Relaxed structures: Y8PtGe3Te4

One point defect at a time was put into Y8PtGe3Te4: Ge vacancy; Te vacancy (site 2 of 2). The perfect cell has 32 atoms. Its lattice was held, and the atoms relaxed.

Y8PtGe3Te4 (R-3m), relaxed in r2SCAN:
{"group": "R-3m", "cell": {"a": 8.453, "c": 21.374}, "sites": [["Ge", "9e", 0, 0.5, 0], ["Pt", "3a", 0, 0, 0], ["Te", "3b", 0, 0, 0.5], ["Te", "9d", 0, 0.5, 0.5], ["Y", "6c", 0, 0, 0.2602], ["Y", "18h", 0.0001, 0.5, 0.7392]]}

Y8PtGe3Te4 (R-3m), relaxed in PBEsol:
{"group": "R-3m", "cell": {"a": 8.335, "c": 21.05}, "sites": [["Ge", "9e", 0, 0.5, 0], ["Pt", "3a", 0, 0, 0], ["Te", "3b", 0, 0, 0.5], ["Te", "9d", 0, 0.5, 0.5], ["Y", "6c", 0, 0, 0.2589], ["Y", "18h", 0.0002, 0.5001, 0.7401]]}

A neutral Ge vacancy in Y8PtGe3Te4 (R-3m), 32-atom cell, relaxed in r2SCAN:
{"group": "C2/m", "cell": {"a": 14.641, "b": 8.453, "c": 15.062, "beta": 108.91}, "sites": [["Ge", "2b", 0, 0.5, 0], ["Ge", "4e", 0.25, 0.25, 0], ["Ge", "4f", 0.25, 0.25, 0.5], ["Pt", "2a", 0, 0, 0], ["Pt", "2d", 0, 0.5, 0.5], ["Te", "4i", 0.2482, 0, 0.7471], ["Te", "4i", 0.2488, 0, 0.2496], ["Te", "8j", 0, 0.247, 0.749], ["Y", "4i", 0.1272, 0.5, 0.3915], ["Y", "4i", 0.1301, 0.5, 0.8907], ["Y", "4i", 0.1308, 0, 0.8914], ["Y", "4i", 0.1337, 0, 0.3903], ["Y", "8j", 0.1199, 0.2512, 0.109], ["Y", "8j", 0.1205, 0.2592, 0.6096]]}

A neutral Ge vacancy in Y8PtGe3Te4 (R-3m), 32-atom cell, relaxed in PBEsol:
{"group": "C2/m", "cell": {"a": 14.436, "b": 8.335, "c": 14.836, "beta": 108.93}, "sites": [["Ge", "2b", 0, 0.5, 0], ["Ge", "4e", 0.25, 0.25, 0], ["Ge", "4f", 0.25, 0.25, 0.5], ["Pt", "2a", 0, 0, 0], ["Pt", "2d", 0, 0.5, 0.5], ["Te", "4i", 0.2481, 0, 0.7475], ["Te", "4i", 0.2493, 0, 0.2502], ["Te", "8j", 0, 0.2476, 0.7492], ["Y", "4i", 0.1281, 0.5, 0.3896], ["Y", "4i", 0.1295, 0.5, 0.8887], ["Y", "4i", 0.1302, 0, 0.8902], ["Y", "4i", 0.1322, 0, 0.3889], ["Y", "8j", 0.1204, 0.2509, 0.1103], ["Y", "8j", 0.1205, 0.2574, 0.6104]]}

A neutral Te vacancy (site 2 of 2) in Y8PtGe3Te4 (R-3m), 32-atom cell, relaxed in r2SCAN:
{"group": "C2/m", "cell": {"a": 14.641, "b": 8.453, "c": 15.062, "beta": 108.91}, "sites": [["Ge", "4i", 0.2493, 0.5, 0.2474], ["Ge", "8j", 0.0005, 0.2498, 0.7513], ["Pt", "4i", 0.2482, 0, 0.2474], ["Te", "2b", 0, 0.5, 0], ["Te", "2c", 0, 0, 0.5], ["Te", "2d", 0, 0.5, 0.5], ["Te", "4e", 0.25, 0.25, 0], ["Te", "4f", 0.25, 0.25, 0.5], ["Y", "4i", 0.1192, 0, 0.3576], ["Y", "4i", 0.1194, 0.5, 0.3591], ["Y", "4i", 0.1197, 0, 0.86], ["Y", "4i", 0.12, 0.5, 0.8598], ["Y", "8j", 0.1304, 0.2487, 0.1409], ["Y", "8j", 0.1314, 0.2514, 0.6419]]}

A neutral Te vacancy (site 2 of 2) in Y8PtGe3Te4 (R-3m), 32-atom cell, relaxed in PBEsol:
{"group": "C2/m", "cell": {"a": 14.436, "b": 8.335, "c": 14.836, "beta": 108.93}, "sites": [["Ge", "4i", 0.249, 0.5, 0.2467], ["Ge", "8j", 0.0004, 0.2496, 0.7513], ["Pt", "4i", 0.2484, 0, 0.2477], ["Te", "2b", 0, 0.5, 0], ["Te", "2c", 0, 0, 0.5], ["Te", "2d", 0, 0.5, 0.5], ["Te", "4e", 0.25, 0.25, 0], ["Te", "4f", 0.25, 0.25, 0.5], ["Y", "4i", 0.1195, 0, 0.3593], ["Y", "4i", 0.12, 0.5, 0.8611], ["Y", "4i", 0.12, 0.5, 0.361], ["Y", "4i", 0.1201, 0, 0.8619], ["Y", "8j", 0.1299, 0.2481, 0.1398], ["Y", "8j", 0.1312, 0.2508, 0.6409]]}
